Relaxed structures: TiNb2Ru4Al

One point defect at a time was put into TiNb2Ru4Al: Ru-on-Al antisite; Ti-on-Nb antisite; C interstitial. The perfect cell has 32 atoms. Its lattice was held, and the atoms relaxed.

TiNb2Ru4Al (R-3m), relaxed in r2SCAN+SOC:
{"group": "R-3m", "cell": {"a": 4.368, "c": 21.528}, "sites": [["Al", "3a", 0, 0, 0], ["Nb", "6c", 0, 0, 0.2516], ["Ru", "6c", 0, 0, 0.125], ["Ru", "6c", 0, 0, 0.3752], ["Ti", "3b", 0, 0, 0.5]]}

A neutral Ru-on-Al antisite in TiNb2Ru4Al (R-3m), 32-atom cell, relaxed in r2SCAN:
{"group": "R-3m", "cell": {"a": 8.735, "c": 21.525}, "sites": [["Al", "9e", 0, 0.5, 0], ["Nb", "6c", 0, 0, 0.2524], ["Nb", "18h", 0.0088, 0.5044, 0.7447], ["Ru", "3a", 0, 0, 0], ["Ru", "6c", 0, 0, 0.1294], ["Ru", "6c", 0, 0, 0.3767], ["Ru", "18h", 0.0018, 0.5009, 0.1262], ["Ru", "18h", 0.0102, 0.5051, 0.3787], ["Ti", "3b", 0, 0, 0.5], ["Ti", "9d", 0, 0.5, 0.5]]}

A neutral Ru-on-Al antisite in TiNb2Ru4Al (R-3m), 32-atom cell, relaxed in PBEsol:
{"group": "R-3m", "cell": {"a": 8.689, "c": 21.401}, "sites": [["Al", "9e", 0, 0.5, 0], ["Nb", "6c", 0, 0, 0.2523], ["Nb", "18h", 0.0092, 0.5046, 0.7449], ["Ru", "3a", 0, 0, 0], ["Ru", "6c", 0, 0, 0.1296], ["Ru", "6c", 0, 0, 0.3767], ["Ru", "18h", 0.0018, 0.5009, 0.1261], ["Ru", "18h", 0.0102, 0.5051, 0.3786], ["Ti", "3b", 0, 0, 0.5], ["Ti", "9d", 0, 0.5, 0.5]]}

A neutral Ru-on-Al antisite in TiNb2Ru4Al (R-3m), 32-atom cell, relaxed in r2SCAN+SOC:
{"group": "R-3m", "cell": {"a": 8.736, "c": 21.528}, "sites": [["Al", "9e", 0, 0.5, 0], ["Nb", "6c", 0, 0, 0.2523], ["Nb", "18h", 0.0086, 0.5043, 0.7446], ["Ru", "3a", 0, 0, 0], ["Ru", "6c", 0, 0, 0.1293], ["Ru", "6c", 0, 0, 0.3766], ["Ru", "18h", 0.0019, 0.5009, 0.1262], ["Ru", "18h", 0.0101, 0.505, 0.3788], ["Ti", "3b", 0, 0, 0.5], ["Ti", "9d", 0, 0.5, 0.5]]}

A neutral Ti-on-Nb antisite in TiNb2Ru4Al (R-3m), 32-atom cell, relaxed in r2SCAN:
{"group": "R3m", "cell": {"a": 8.735, "c": 21.525}, "sites": [["Al", "3a", 0, 0, 0.4999], ["Al", "9b", 0.0018, 0.5009, 0.4995], ["Nb", "3a", 0, 0, 0.2481], ["Nb", "9b", 0.1667, 0.3334, 0.5814], ["Nb", "9b", 0.1668, 0.3335, 0.0852], ["Ru", "3a", 0, 0, 0.1244], ["Ru", "3a", 0, 0, 0.3745], ["Ru", "3a", 0, 0, 0.6258], ["Ru", "3a", 0, 0, 0.875], ["Ru", "9b", 0.0003, 0.5002, 0.8756], ["Ru", "9b", 0.0017, 0.5009, 0.3749], ["Ru", "9b", 0.1667, 0.3334, 0.9586], ["Ru", "9b", 0.1672, 0.3345, 0.4576], ["Ti", "3a", 0, 0, 0.7523], ["Ti", "3a", 0, 0, 0.9999], ["Ti", "9b", 0.168, 0.336, 0.3339]]}

A neutral Ti-on-Nb antisite in TiNb2Ru4Al (R-3m), 32-atom cell, relaxed in PBEsol:
{"group": "R3m", "cell": {"a": 8.689, "c": 21.401}, "sites": [["Al", "3a", 0, 0, 0.5001], ["Al", "9b", 0.1675, 0.335, 0.8338], ["Nb", "3a", 0, 0, 0.7518], ["Nb", "9b", 0.0001, 0.5001, 0.7518], ["Nb", "9b", 0.0001, 0.5001, 0.2482], ["Ru", "3a", 0, 0, 0.125], ["Ru", "3a", 0, 0, 0.3741], ["Ru", "3a", 0, 0, 0.6256], ["Ru", "3a", 0, 0, 0.8757], ["Ru", "9b", 0.0001, 0.5001, 0.3746], ["Ru", "9b", 0.0013, 0.5007, 0.8759], ["Ru", "9b", 0.1668, 0.3337, 0.4577], ["Ru", "9b", 0.1676, 0.3352, 0.9585], ["Ti", "3a", 0, 0, 0.0001], ["Ti", "3a", 0, 0, 0.2478], ["Ti", "9b", 0.0026, 0.5013, 0.9995]]}

A neutral Ti-on-Nb antisite in TiNb2Ru4Al (R-3m), 32-atom cell, relaxed in r2SCAN+SOC:
{"group": "R3m", "cell": {"a": 8.736, "c": 21.528}, "sites": [["Al", "3a", 0, 0, 0.0001], ["Al", "9b", 0.1676, 0.3351, 0.3338], ["Nb", "3a", 0, 0, 0.2519], ["Nb", "9b", 0.0001, 0.5, 0.2519], ["Nb", "9b", 0.0002, 0.5001, 0.7481], ["Ru", "3a", 0, 0, 0.1255], ["Ru", "3a", 0, 0, 0.3756], ["Ru", "3a", 0, 0, 0.625], ["Ru", "3a", 0, 0, 0.8742], ["Ru", "9b", 0.0001, 0.5001, 0.8747], ["Ru", "9b", 0.0011, 0.5006, 0.3757], ["Ru", "9b", 0.1668, 0.3337, 0.9578], ["Ru", "9b", 0.1675, 0.335, 0.4584], ["Ti", "3a", 0, 0, 0.5001], ["Ti", "3a", 0, 0, 0.7477], ["Ti", "9b", 0.0027, 0.5013, 0.4995]]}

A neutral C interstitial in TiNb2Ru4Al (R-3m), 32-atom cell, relaxed in r2SCAN:
{"group": "C2/m", "cell": {"a": 15.13, "b": 8.735, "c": 8.77, "beta": 125.1}, "sites": [["Al", "4h", 0, 0.2472, 0.5], ["Al", "4i", 0.2466, 0.5, 0.4923], ["C", "2a", 0, 0, 0], ["Nb", "4i", 0.002, 0, 0.2453], ["Nb", "4i", 0.0026, 0.5, 0.255], ["Nb", "8j", 0.2438, 0.2478, 0.7389], ["Ru", "4i", 0.1183, 0.5, 0.6199], ["Ru", "4i", 0.1237, 0.5, 0.1222], ["Ru", "4i", 0.124, 0, 0.626], ["Ru", "4i", 0.1558, 0, 0.1522], ["Ru", "8j", 0.1249, 0.2496, 0.373], ["Ru", "8j", 0.1268, 0.2514, 0.878], ["Ti", "4g", 0, 0.2396, 0], ["Ti", "4i", 0.2483, 0.5, 0.0011]]}

A neutral C interstitial in TiNb2Ru4Al (R-3m), 32-atom cell, relaxed in PBEsol:
{"group": "C2/m", "cell": {"a": 15.05, "b": 8.689, "c": 8.721, "beta": 125.12}, "sites": [["Al", "4h", 0, 0.2474, 0.5], ["Al", "4i", 0.2465, 0.5, 0.4919], ["C", "2a", 0, 0, 0], ["Nb", "4i", 0.0017, 0, 0.245], ["Nb", "4i", 0.0025, 0.5, 0.2547], ["Nb", "8j", 0.2439, 0.2474, 0.7393], ["Ru", "4i", 0.1185, 0.5, 0.6203], ["Ru", "4i", 0.1234, 0.5, 0.1216], ["Ru", "4i", 0.1238, 0, 0.6257], ["Ru", "4i", 0.1556, 0, 0.1524], ["Ru", "8j", 0.1248, 0.2496, 0.3727], ["Ru", "8j", 0.1269, 0.2514, 0.8783], ["Ti", "4g", 0, 0.24, 0], ["Ti", "4i", 0.2483, 0.5, 0.0013]]}

A neutral C interstitial in TiNb2Ru4Al (R-3m), 32-atom cell, relaxed in r2SCAN+SOC:
{"group": "C2/m", "cell": {"a": 15.132, "b": 8.736, "c": 8.771, "beta": 125.1}, "sites": [["Al", "4g", 0, 0.2529, 0], ["Al", "4i", 0.2466, 0, 0.9923], ["C", "2d", 0, 0.5, 0.5], ["Nb", "4i", 0.002, 0.5, 0.7452], ["Nb", "4i", 0.0026, 0, 0.7549], ["Nb", "8j", 0.2437, 0.2522, 0.2389], ["Ru", "4i", 0.1183, 0, 0.1199], ["Ru", "4i", 0.1238, 0, 0.6222], ["Ru", "4i", 0.124, 0.5, 0.126], ["Ru", "4i", 0.1558, 0.5, 0.6522], ["Ru", "8j", 0.1249, 0.2504, 0.873], ["Ru", "8j", 0.1268, 0.2486, 0.378], ["Ti", "4h", 0, 0.2605, 0.5], ["Ti", "4i", 0.2483, 0, 0.5011]]}
